Crystal record: Ca2Cr2BO7 (P-421m)

The starting structure is that of Ca2Al2SiO7 (P-421m), with Al replaced by Cr, and Si replaced by B.

VASP relaxed the atoms and the lattice in PBE+U, with PBE PAW potentials (B, O, Ca_pv, Cr_pv), a 520 eV cutoff, Gaussian smearing of 0.05 eV, U = 3.7 eV on Cr d and 3×3×4 k-points along the computed cell's own vectors. r2SCAN was run once at that geometry, with no U, from the same starting spins. Its potential for Cr has the 3p shell in the core. The spins are collinear and spin–orbit coupling is left out, so no moment has an orbital part. An atom's moment is the part within a sphere round it, so the atoms' moments needn't add up to the cell's. In a test, such moments on V to Ni lay typically 0.2 to 0.4 μB from measured ordered moments. In a test, a search of spin orders like the one below ended with antiparallel spins for three in four known antiferromagnets, and with parallel ones for seven in eight ferromagnets.

Computing times, on virtual CPUs of a shared Intel Xeon server
Method | k-points | Work | Runs | Total CPU time
PBE+U (VASP) | 3×3×4 | 1 cell of 24 atoms, relaxed | 5 | 95 min
r2SCAN (VASP) | 3×3×4 | 1 cell of 24 atoms, fixed geometry | 1 | 36 min
A total includes any relaxation, mostly from another method's geometry, and further runs for band edges, spin states, other properties or references, whose cells and meshes can differ.

A machine-learned potential finds that the relaxed structure, once disturbed, distorts and gains about 38 meV per atom or more. The PBE+U formation energy is against the pure elements, each relaxed by the same method but with no U on Cr. It includes the fitted corrections of Wang et al. (2021) that the Materials Project uses: −0.687 eV for each O and −1.999 eV for each Cr. In a test on known compounds, such values lay typically 0.05 eV per atom from measured enthalpies, and over 0.18 in one case of ten. It doesn't show whether the crystal is stable against other compounds.

Property | Method and value
Net spin moment of the 24-atom cell | PBE+U gives 10.00 μB, r2SCAN gives 9.99 μB
Formation energy | PBE+U gives −2.618 eV/atom
Volume | PBE+U gives 12.46 Å³ per atom

In PBE+U the state given has parallel spins, and a gap at the computed k-points. Its spins started with sizes of 4 μB on Cr. The crystal was first relaxed from a start with parallel spins, and two other patterns of signs were then tried at that geometry. The first state is the one given. The nearest other had antiparallel spins that cancel, and lay within 1 meV per atom of Cr of it, above or below. So small a difference leaves the true order open. The relaxation kept the symmetry of the atoms and their starting spins. Any distortions of under 0.02 Å were then averaged out.

The crystal is tetragonal, P-421m (No. 113), with a = 7.498 Å, c = 5.318 Å. These and the sites are of the conventional cell, and the computed one has 24 atoms.

Element | Site | Position | Spin moment in PBE+U (μB) | Spin moment in r2SCAN (μB)
B | 2a | 0, 0, 0 | 0.02 | 0.02
O | 4e | 0.1437, 0.3563, 0.3417 | −0.04 | 0.00
O | 8f | 0.1185, 0.1191, 0.8462 | −0.04 | −0.01
O | 2c | 1/2, 0, 0.1537 | −0.10 | −0.06
Ca | 4e | 0.3421, 0.1579, 0.5291 | 0.02 | 0.02
Cr | 4e | 0.1574, 0.3426, 0.0025 | 2.57 | 2.43